Relaxed structures: ReAg2Cl6

In ReAg2Cl6, every Ag atom was replaced by Li or Cu. Each began in the structure of ReAg2Cl6, and the atoms and the lattice relaxed within its symmetry.

ReAg2Cl6 (R-3), spin-polarized, not the ground state, relaxed in r2SCAN+rVV10 (our DFT code):
{"group": "R-3", "cell": {"a": 6.504, "c": 16.619}, "sites": [["Ag", "6c", 0, 0, 0.2623], ["Cl", "18f", 0.0145, 0.6156, 0.2485], ["Re", "3b", 0, 0, 0.5]]}

ReLi2Cl6 (R-3), spin-polarized, not the ground state, relaxed in r2SCAN+rVV10 (our DFT code):
{"group": "R-3", "cell": {"a": 6.219, "c": 17.019}, "sites": [["Cl", "18f", 0.0171, 0.3705, 0.2486], ["Li", "6c", 0, 0, 0.3086], ["Re", "3b", 0, 0, 0.5]]}

ReLi2Cl6 (R-3), spin-polarized, not the ground state, relaxed in LDA (SIESTA):
{"group": "R-3", "cell": {"a": 6.019, "c": 16.396}, "sites": [["Cl", "18f", 0.0034, 0.6322, 0.2498], ["Li", "6c", 0, 0, 0.3093], ["Re", "3b", 0, 0, 0.5]]}

ReCu2Cl6 (R-3), spin-polarized, not the ground state, relaxed in r2SCAN+rVV10 (our DFT code):
{"group": "R-3", "cell": {"a": 6.195, "c": 17.207}, "sites": [["Cl", "18f", 0.0145, 0.6487, 0.2473], ["Cu", "6c", 0, 0, 0.2437], ["Re", "3b", 0, 0, 0.5]]}

ReCu2Cl6 (R-3), spin-polarized, not the ground state, relaxed in rVV10 (our DFT code):
{"group": "R-3", "cell": {"a": 6.261, "c": 17.392}, "sites": [["Cl", "18f", 0.0129, 0.6464, 0.2478], ["Cu", "6c", 0, 0, 0.2463], ["Re", "3b", 0, 0, 0.5]]}
